TiCr3Mo2N6 (P3m1)

This crystal was built from TiW3Mo2N6 (P3m1; itself made from MoN by substitution) by replacing W by Cr.

VASP relaxed the cell in PBE, with PBE PAW potentials (N, Ti_sv, Cr_pv, Mo_sv), a 520 eV cutoff, Gaussian smearing of 0.1 eV. A copy was also relaxed with the machine-learned potential PET-OMat-S.

Computing times, on virtual CPUs of a shared server
Method | k-points | One run
PBE (VASP) | 12×12×2 | 2 min on 4 CPUs
r2SCAN (VASP) | 12×12×2 | 3.5 min on 6 CPUs
PET-OMat-S | n/a | under 1 s on 1 CPU
One run is the wall time to compute the 12-atom cell from scratch, at fixed geometry with those k-points, plus any analysis of its bands, orbitals and charges, which differs between methods.

A machine-learned potential finds that this structure, once disturbed, distorts and gains at least 10 meV per atom. The density of states is a broadened average over interpolated bands, and can be 20% or more from the value at the Fermi level itself. The properties listed below are for a state without spin. Of similar compositions that were left so, about one in seven turned out to have a magnetic state that lies lower, so the missing moment may come from the set-up.

{"space_group": "P3m1 (No. 156)", "abc_angstrom": [2.794, 2.794, 16.088], "angles": [90, 90, 120], "sites": [["N", "1c", 0.6667, 0.3333, 0.0702], ["N", "1b", 0.3333, 0.6667, 0.2404], ["N", "1c", 0.6667, 0.3333, 0.4208], ["N", "1b", 0.3333, 0.6667, 0.6004], ["N", "1c", 0.6667, 0.3333, 0.7566], ["N", "1b", 0.3333, 0.6667, 0.913], ["Ti", "1a", 0, 0, 0.1554], ["Mo", "1a", 0, 0, 0.3301], ["Mo", "1a", 0, 0, 0.51], ["Cr", "1a", 0, 0, 0.991], ["Cr", "1a", 0, 0, 0.6777], ["Cr", "1a", 0, 0, 0.8344]]}

Property | PBE | PET-OMat-S
Formation energy (eV/atom) | −0.625 | −0.684
Volume per atom (Å³) | 9.07 | 9.22
Bulk modulus (GPa) | n/a | 247
Density of states within 0.4 eV of E_F (states/eV per atom) | 0.61 | n/a

It has no band gap in PBE, and the states at the Fermi level are mainly Cr d.

At 0 K, PET-OMat-S finds it unstable, with imaginary vibration in a supercell of 48 atoms (down to 171i cm⁻¹).